Relaxed structures: Ta5V5Si6

One point defect at a time was put into Ta5V5Si6: Ta vacancy (next to 5 Si, 6 Ta and 4 V); N interstitial. The perfect cell has 32 atoms. Its lattice was held, and the atoms relaxed.

Ta5V5Si6 (Amm2), relaxed in r2SCAN:
{"group": "Amm2", "cell": {"a": 4.926, "b": 12.552, "c": 7.39}, "sites": [["Si", "2a", 0, 0, 0.3481], ["Si", "2b", 0.5, 0, 0.1619], ["Si", "4d", 0, 0.2044, 0.9584], ["Si", "4e", 0.5, 0.1948, 0.5533], ["Ta", "2a", 0, 0, 0.9982], ["Ta", "4d", 0, 0.1136, 0.6382], ["Ta", "4e", 0.5, 0.1235, 0.881], ["V", "2b", 0.5, 0, 0.493], ["V", "8f", 0.2527, 0.1682, 0.2533]]}

Ta5V5Si6 (Amm2), relaxed in PBEsol:
{"group": "Amm2", "cell": {"a": 4.908, "b": 12.49, "c": 7.361}, "sites": [["Si", "2a", 0, 0, 0.3488], ["Si", "2b", 0.5, 0, 0.1633], ["Si", "4d", 0, 0.2044, 0.9583], ["Si", "4e", 0.5, 0.1956, 0.5525], ["Ta", "2a", 0, 0, 0.9995], ["Ta", "4d", 0, 0.114, 0.6381], ["Ta", "4e", 0.5, 0.1218, 0.8794], ["V", "2b", 0.5, 0, 0.4952], ["V", "8f", 0.2522, 0.1682, 0.2533]]}

A neutral Ta vacancy (next to 5 Si, 6 Ta and 4 V) in Ta5V5Si6 (Amm2), 32-atom cell, relaxed in r2SCAN:
{"group": "Imm2", "cell": {"a": 9.851, "b": 12.552, "c": 7.39}, "sites": [["Si", "2a", 0, 0, 0.3255], ["Si", "2b", 0, 0.5, 0.8618], ["Si", "4c", 0.2451, 0, 0.1647], ["Si", "4d", 0, 0.1863, 0.9578], ["Si", "4d", 0, 0.2982, 0.4602], ["Si", "8e", 0.2484, 0.1999, 0.5507], ["Ta", "2b", 0, 0.5, 0.5157], ["Ta", "4d", 0, 0.1169, 0.6247], ["Ta", "4d", 0, 0.3733, 0.1321], ["Ta", "8e", 0.2457, 0.3838, 0.372], ["V", "4c", 0.2376, 0, 0.5111], ["V", "8e", 0.1229, 0.3325, 0.7576], ["V", "8e", 0.1259, 0.1706, 0.2566]]}

A neutral Ta vacancy (next to 5 Si, 6 Ta and 4 V) in Ta5V5Si6 (Amm2), 32-atom cell, relaxed in PBEsol:
{"group": "Imm2", "cell": {"a": 9.816, "b": 12.49, "c": 7.361}, "sites": [["Si", "2a", 0, 0, 0.3249], ["Si", "2b", 0, 0.5, 0.8593], ["Si", "4c", 0.2454, 0, 0.1644], ["Si", "4d", 0, 0.1867, 0.959], ["Si", "4d", 0, 0.2973, 0.461], ["Si", "8e", 0.2487, 0.1991, 0.5513], ["Ta", "2b", 0, 0.5, 0.5126], ["Ta", "4d", 0, 0.1148, 0.6267], ["Ta", "4d", 0, 0.3755, 0.1335], ["Ta", "8e", 0.2458, 0.3834, 0.3732], ["V", "4c", 0.2393, 0, 0.5052], ["V", "8e", 0.123, 0.3322, 0.758], ["V", "8e", 0.126, 0.1709, 0.2564]]}

A neutral N interstitial in Ta5V5Si6 (Amm2), 32-atom cell, relaxed in r2SCAN:
33
Lattice="0 0 -7.3901 -4.9256 6.2759 -3.6951 4.9256 6.2759 -3.6951" pbc="T T T"
Ta 0.01 11.048 -12.077
Ta -4.914 6.276 -11.072
Si 0.014 8.813 -10.757
Ta -2.459 4.757 -10.166
Ta 2.474 4.793 -10.168
Ta -2.459 7.795 -10.166
Ta 2.474 7.759 -10.168
N -3.662 6.276 -9.257
V -1.235 10.448 -9.275
V 1.232 10.459 -9.26
Ta 0.001 4.813 -8.397
Ta 0.001 7.739 -8.397
Si 2.456 3.808 -7.776
Si 2.456 8.744 -7.776
Si -2.419 3.758 -7.741
Si -2.419 8.794 -7.741
V -2.515 6.276 -7.498
V 2.483 6.276 -7.412
Si -0.036 2.581 -7.094
Si -0.036 9.971 -7.094
Si 0.01 6.276 -6.289
Si 4.88 6.276 -6.272
V -1.227 4.168 -5.554
V 1.235 4.151 -5.567
V -1.227 8.384 -5.554
V 1.235 8.401 -5.567
Si -2.432 6.276 -4.955
Si 2.452 6.276 -4.927
Ta 0.01 1.504 -4.687
Ta -0.011 6.276 -3.711
Si 0.014 3.739 -3.367
V -1.235 2.104 -1.885
V 1.232 2.093 -1.87

A neutral N interstitial in Ta5V5Si6 (Amm2), 32-atom cell, relaxed in PBEsol:
33
Lattice="0 0 -7.3615 -4.908 6.2449 -3.6807 4.908 6.2449 -3.6807" pbc="T T T"
Ta 0.009 10.997 -12.033
Ta -4.893 6.245 -11.024
Si 0.014 8.772 -10.717
Ta -2.45 4.736 -10.126
Ta 2.463 4.772 -10.126
Ta 2.463 7.718 -10.126
Ta -2.45 7.754 -10.126
N -3.646 6.245 -9.218
V -1.23 10.397 -9.238
V 1.228 10.406 -9.224
Ta 0.002 4.792 -8.369
Ta 0.002 7.698 -8.369
Si -2.412 3.741 -7.711
Si 2.446 3.79 -7.745
Si -2.412 8.748 -7.711
Si 2.446 8.7 -7.745
V -2.51 6.245 -7.474
V 2.476 6.245 -7.385
Si -0.035 2.57 -7.066
Si -0.035 9.92 -7.066
Si 0.011 6.245 -6.265
Si 4.865 6.245 -6.246
V -1.224 4.147 -5.532
V 1.231 4.132 -5.545
V -1.224 8.343 -5.532
V 1.231 8.358 -5.545
Si -2.425 6.245 -4.937
Si 2.444 6.245 -4.907
Ta 0.009 1.493 -4.672
Ta -0.012 6.245 -3.693
Si 0.014 3.718 -3.355
V -1.23 2.093 -1.877
V 1.228 2.084 -1.862
